Relaxed structures: Cd3Mg3SSe5

In Cd3Mg3SSe5, one Se atom in 20 (site 2 of 5) was replaced by P or Cl. All runs used one cell of 48 atoms, in which the atoms and the lattice relaxed.

P substituting for Se (site 2 of 5) in Cd3Mg3SSe5 (P3m1), 1 in 20, spin-polarized, relaxed in PBE:
{"group": "P3m1", "cell": {"a": 8.541, "c": 20.906}, "sites": [["Cd", "1a", 0, 0, 0.006], ["Cd", "1c", "2/3", "1/3", 0.171], ["Cd", "1c", "2/3", "1/3", 0.4967], ["Cd", "3d", 0.0023, 0.5012, 0.9985], ["Cd", "3d", 0.1584, 0.3168, 0.1729], ["Cd", "3d", 0.1669, 0.3337, 0.4964], ["Mg", "1a", 0, 0, 0.3407], ["Mg", "1a", 0, 0, 0.6635], ["Mg", "1c", "2/3", "1/3", 0.828], ["Mg", "3d", 0.1665, 0.3329, 0.8274], ["Mg", "3d", 0.5, 0, 0.6639], ["Mg", "3d", 0.5003, 0.0007, 0.34], ["P", "1a", 0, 0, 0.1261], ["S", "1a", 0, 0, 0.4587], ["S", "3d", 0.5002, 0.0004, 0.4581], ["Se", "1a", 0, 0, 0.7877], ["Se", "1c", "2/3", "1/3", 0.2997], ["Se", "1c", "2/3", "1/3", 0.625], ["Se", "1c", "2/3", "1/3", 0.9528], ["Se", "3d", 0.004, 0.502, 0.1269], ["Se", "3d", 0.1649, 0.3298, 0.952], ["Se", "3d", 0.1668, 0.3335, 0.3012], ["Se", "3d", 0.1668, 0.3336, 0.6248], ["Se", "3d", 0.5001, 0.0002, 0.7883]]}

Cl substituting for Se (site 2 of 5) in Cd3Mg3SSe5 (P3m1), 1 in 20, relaxed in PBE:
{"group": "P3m1", "cell": {"a": 8.599, "c": 20.94}, "sites": [["Cd", "1a", 0, 0, 0.9866], ["Cd", "1c", "2/3", "1/3", 0.1769], ["Cd", "1c", "2/3", "1/3", 0.497], ["Cd", "3d", 0.1666, 0.3333, 0.4971], ["Cd", "3d", 0.1736, 0.3473, 0.175], ["Cd", "3d", 0.5021, 0.0042, 0.9976], ["Cl", "1a", 0, 0, 0.1235], ["Mg", "1a", 0, 0, 0.3426], ["Mg", "1a", 0, 0, 0.6639], ["Mg", "1c", "2/3", "1/3", 0.8247], ["Mg", "3d", 0.0002, 0.5001, 0.6632], ["Mg", "3d", 0.0003, 0.5002, 0.3426], ["Mg", "3d", 0.1672, 0.3343, 0.8259], ["S", "1a", 0, 0, 0.4598], ["S", "3d", 0.0003, 0.5001, 0.46], ["Se", "1a", 0, 0, 0.7887], ["Se", "1c", "2/3", "1/3", 0.3041], ["Se", "1c", "2/3", "1/3", 0.6257], ["Se", "1c", "2/3", "1/3", 0.9495], ["Se", "3d", 0.0004, 0.5002, 0.7877], ["Se", "3d", 0.1661, 0.3322, 0.3024], ["Se", "3d", 0.1665, 0.3329, 0.6258], ["Se", "3d", 0.169, 0.3381, 0.9513], ["Se", "3d", 0.5022, 0.0044, 0.126]]}
